Relaxed structures: In5Sn6

Films of In5Sn6 were cut with (100) or (110) faces. Each has the bulk's composition, and bare surfaces. The in-plane lattice was held at the bulk's, and all atoms relaxed.

The (100) surface of In5Sn6 (C2/m), 9.1 Å film, relaxed in PBEsol:
33
Lattice="11.7883 0 0 0 8.2769 0 0 0 21.301" pbc="T T F"
Sn 1.544 2.019 6.632
Sn 10.244 2.019 6.632
Sn 0 6.336 6.571
In 5.894 8.212 7.487
In 2.862 7.487 7.629
In 8.927 7.487 7.629
In 4.272 2.728 7.885
In 7.517 2.728 7.885
Sn 1.56 4.504 8.435
Sn 10.228 4.504 8.435
Sn 0 0.317 8.643
Sn 5.894 5.223 8.878
Sn 4.36 0.557 10.26
Sn 7.428 0.557 10.26
In 1.599 2.062 10.651
In 10.189 2.062 10.651
In 0 6.2 10.651
In 3.066 6.2 10.651
In 8.722 6.2 10.651
Sn 4.36 3.566 11.041
Sn 7.428 3.566 11.041
Sn 5.894 7.177 12.423
Sn 0 3.806 12.658
Sn 1.56 7.897 12.866
Sn 10.228 7.897 12.866
In 4.272 1.395 13.416
In 7.517 1.395 13.416
In 2.862 4.914 13.672
In 8.927 4.914 13.672
In 5.894 4.189 13.814
Sn 1.544 2.104 14.669
Sn 10.244 2.104 14.669
Sn 0 6.065 14.73

The (100) surface of In5Sn6 (C2/m), 9.1 Å film, relaxed in r2SCAN:
33
Lattice="11.3669 0 0 0 8.5971 0 0 0 21.301" pbc="T T F"
Sn 0 6.641 6.439
Sn 1.528 2.182 6.623
Sn 9.839 2.182 6.623
In 2.741 7.728 7.47
In 8.626 7.728 7.47
In 5.683 8.54 7.46
In 4.129 2.757 7.945
In 7.238 2.757 7.945
Sn 1.507 4.775 8.347
Sn 9.86 4.775 8.347
Sn 0 0.383 8.574
Sn 5.683 5.283 8.785
Sn 4.161 0.51 10.26
Sn 7.206 0.51 10.26
In 1.57 2.142 10.651
In 9.797 2.142 10.651
In 0 6.44 10.651
In 3.034 6.44 10.651
In 8.332 6.44 10.651
Sn 4.161 3.773 11.041
Sn 7.206 3.773 11.041
Sn 5.683 7.597 12.516
Sn 0 3.9 12.727
Sn 1.507 8.105 12.954
Sn 9.86 8.105 12.954
In 4.129 1.526 13.356
In 7.238 1.526 13.356
In 5.683 4.34 13.841
In 2.741 5.153 13.831
In 8.626 5.153 13.831
Sn 1.528 2.101 14.678
Sn 9.839 2.101 14.678
Sn 0 6.239 14.862
